Relaxed structures: Ir2Cu3Al3

One point defect at a time was put into Ir2Cu3Al3: Ir vacancy (next to 6 Al and 5 Cu); Ir vacancy (next to 4 Al and 7 Cu). The perfect cell has 32 atoms. Its lattice was held, and the atoms relaxed.

Ir2Cu3Al3 (P3m1), relaxed in PBEsol (GPAW):
{"group": "P3m1", "cell": {"a": 4.159, "c": 7.606}, "sites": [["Al", "1a", 0, 0, 0.5755], ["Al", "1b", "1/3", "2/3", 0.2421], ["Al", "1b", "1/3", "2/3", 0.8098], ["Cu", "1a", 0, 0, 0.9142], ["Cu", "1c", "2/3", "1/3", 0.0727], ["Cu", "1c", "2/3", "1/3", 0.4011], ["Ir", "1a", 0, 0, 0.2511], ["Ir", "1c", "2/3", "1/3", 0.7333]]}

A neutral Ir vacancy (next to 6 Al and 5 Cu) in Ir2Cu3Al3 (P3m1), 32-atom cell, relaxed in r2SCAN (VASP):
{"group": "P3m1", "cell": {"a": 8.328, "c": 7.625}, "sites": [["Al", "1a", 0, 0, 0.5769], ["Al", "1c", "2/3", "1/3", 0.235], ["Al", "1c", "2/3", "1/3", 0.8408], ["Al", "3d", 0.1675, 0.335, 0.2269], ["Al", "3d", 0.1714, 0.3428, 0.8176], ["Al", "3d", 0.5228, 0.0455, 0.5766], ["Cu", "1a", 0, 0, 0.9153], ["Cu", "1b", "1/3", "2/3", 0.0385], ["Cu", "1b", "1/3", "2/3", 0.3941], ["Cu", "3d", 0.0045, 0.5022, 0.9143], ["Cu", "3d", 0.3267, 0.1634, 0.4001], ["Cu", "3d", 0.3368, 0.1684, 0.0747], ["Ir", "1a", 0, 0, 0.2508], ["Ir", "3d", 0.0026, 0.5013, 0.259], ["Ir", "3d", 0.3329, 0.1665, 0.7361]]}

A neutral Ir vacancy (next to 6 Al and 5 Cu) in Ir2Cu3Al3 (P3m1), 32-atom cell, relaxed in PBEsol (GPAW):
{"group": "P3m1", "cell": {"a": 8.317, "c": 7.606}, "sites": [["Al", "1b", "1/3", "2/3", 0.2438], ["Al", "1b", "1/3", "2/3", 0.8405], ["Al", "1c", "2/3", "1/3", 0.573], ["Al", "3d", 0.1881, 0.3763, 0.5739], ["Al", "3d", 0.3195, 0.1597, 0.8141], ["Al", "3d", 0.332, 0.166, 0.2358], ["Cu", "1a", 0, 0, 0.0421], ["Cu", "1a", 0, 0, 0.3998], ["Cu", "1c", "2/3", "1/3", 0.9107], ["Cu", "3d", 0.0025, 0.5013, 0.0749], ["Cu", "3d", 0.165, 0.33, 0.9133], ["Cu", "3d", 0.5032, 0.0065, 0.4006], ["Ir", "1c", "2/3", "1/3", 0.2455], ["Ir", "3d", 0.1654, 0.3307, 0.254], ["Ir", "3d", 0.5004, 0.0008, 0.7373]]}

A neutral Ir vacancy (next to 4 Al and 7 Cu) in Ir2Cu3Al3 (P3m1), 32-atom cell, relaxed in r2SCAN (VASP):
{"group": "P3m1", "cell": {"a": 8.328, "c": 7.625}, "sites": [["Al", "1a", 0, 0, 0.2379], ["Al", "1a", 0, 0, 0.7944], ["Al", "1b", "1/3", "2/3", 0.5857], ["Al", "3d", 0.0027, 0.5014, 0.8179], ["Al", "3d", 0.0285, 0.5143, 0.2251], ["Al", "3d", 0.3397, 0.1699, 0.5777], ["Cu", "1b", "1/3", "2/3", 0.9527], ["Cu", "1c", "2/3", "1/3", 0.0767], ["Cu", "1c", "2/3", "1/3", 0.4037], ["Cu", "3d", 0.1647, 0.3295, 0.0709], ["Cu", "3d", 0.1718, 0.3436, 0.396], ["Cu", "3d", 0.3287, 0.1644, 0.9145], ["Ir", "1c", "2/3", "1/3", 0.7386], ["Ir", "3d", 0.1684, 0.3367, 0.7284], ["Ir", "3d", 0.3389, 0.1694, 0.2557]]}

A neutral Ir vacancy (next to 4 Al and 7 Cu) in Ir2Cu3Al3 (P3m1), 32-atom cell, relaxed in PBEsol (GPAW):
{"group": "P3m1", "cell": {"a": 8.317, "c": 7.606}, "sites": [["Al", "1a", 0, 0, 0.5788], ["Al", "1c", "2/3", "1/3", 0.2376], ["Al", "1c", "2/3", "1/3", 0.797], ["Al", "3d", 0.0064, 0.5032, 0.5752], ["Al", "3d", 0.1499, 0.2998, 0.2315], ["Al", "3d", 0.1653, 0.3306, 0.8208], ["Cu", "1a", 0, 0, 0.9517], ["Cu", "1b", "1/3", "2/3", 0.076], ["Cu", "1b", "1/3", "2/3", 0.4028], ["Cu", "3d", 0.3273, 0.1637, 0.3968], ["Cu", "3d", 0.3386, 0.1693, 0.0705], ["Cu", "3d", 0.5023, 0.0046, 0.913], ["Ir", "1b", "1/3", "2/3", 0.7384], ["Ir", "3d", 0.007, 0.5035, 0.252], ["Ir", "3d", 0.3293, 0.1647, 0.7288]]}
